Relaxed structures: Cd8S5SeTe2

In Cd8S5SeTe2, a fraction x of the S atoms was replaced by O. Every composition used one cell of 16 atoms with 5 of these sites, and the atoms and the lattice relaxed.

Cd8S5SeTe2 (Pmm2), relaxed in PBEsol (VASP):
{"group": "Pmm2", "cell": {"a": 4.281, "b": 8.563, "c": 11.973}, "sites": [["Cd", "1a", 0, 0, 0.5171], ["Cd", "1a", 0, 0, 0.9757], ["Cd", "1b", 0, 0.5, 0.5093], ["Cd", "1b", 0, 0.5, 0.9738], ["Cd", "2h", 0.5, 0.2505, 0.7432], ["Cd", "2h", 0.5, 0.2585, 0.2689], ["S", "1c", 0.5, 0, 0.8586], ["S", "1d", 0.5, 0.5, 0.3925], ["S", "1d", 0.5, 0.5, 0.8585], ["S", "2g", 0, 0.2528, 0.6283], ["Se", "1c", 0.5, 0, 0.3899], ["Te", "2g", 0, 0.2516, 0.1219]]}

Cd8S2O3SeTe2 (Pmm2), relaxed in PBEsol (VASP):
{"group": "Pmm2", "cell": {"a": 4.096, "b": 8.263, "c": 11.059}, "sites": [["Cd", "1a", 0, 0, 0.5313], ["Cd", "1a", 0, 0, 0.9457], ["Cd", "1b", 0, 0.5, 0.4931], ["Cd", "1b", 0, 0.5, 0.9371], ["Cd", "2h", 0.5, 0.2512, 0.7731], ["Cd", "2h", 0.5, 0.2843, 0.2766], ["O", "1c", 0.5, 0, 0.8562], ["O", "1d", 0.5, 0.5, 0.3953], ["O", "1d", 0.5, 0.5, 0.8551], ["S", "2g", 0, 0.2634, 0.6414], ["Se", "1c", 0.5, 0, 0.3869], ["Te", "2g", 0, 0.2562, 0.1086]]}

Cd8SO4SeTe2 (Pm), relaxed in PBEsol (VASP):
{"group": "Pm", "cell": {"a": 8.29, "b": 4.058, "c": 10.483, "beta": 90.1}, "sites": [["Cd", "1a", 0.0284, 0, 0.4484], ["Cd", "1a", 0.4681, 0, 0.4837], ["Cd", "1a", 0.5044, 0, 0.0744], ["Cd", "1a", 0.9999, 0, 0.0638], ["Cd", "1b", 0.2548, 0.5, 0.2524], ["Cd", "1b", 0.2838, 0.5, 0.7234], ["Cd", "1b", 0.7109, 0.5, 0.7022], ["Cd", "1b", 0.7512, 0.5, 0.2339], ["O", "1a", 0.261, 0, 0.3489], ["O", "1b", 0.0066, 0.5, 0.1612], ["O", "1b", 0.486, 0.5, 0.5883], ["O", "1b", 0.4966, 0.5, 0.1622], ["S", "1a", 0.7383, 0, 0.3693], ["Se", "1b", 0.0076, 0.5, 0.6015], ["Te", "1a", 0.2581, 0, 0.8991], ["Te", "1a", 0.7444, 0, 0.8872]]}

Cd8O5SeTe2 (Pmm2), relaxed in PBEsol (VASP):
{"group": "Pmm2", "cell": {"a": 4.093, "b": 8.304, "c": 9.724}, "sites": [["Cd", "1a", 0, 0, 0.576], ["Cd", "1a", 0, 0, 0.9302], ["Cd", "1b", 0, 0.5, 0.5439], ["Cd", "1b", 0, 0.5, 0.9021], ["Cd", "2h", 0.5, 0.2489, 0.734], ["Cd", "2h", 0.5, 0.2886, 0.2965], ["O", "1c", 0.5, 0, 0.8224], ["O", "1d", 0.5, 0.5, 0.4327], ["O", "1d", 0.5, 0.5, 0.81], ["O", "2g", 0, 0.2599, 0.6495], ["Se", "1c", 0.5, 0, 0.4134], ["Te", "2g", 0, 0.2625, 0.1047]]}
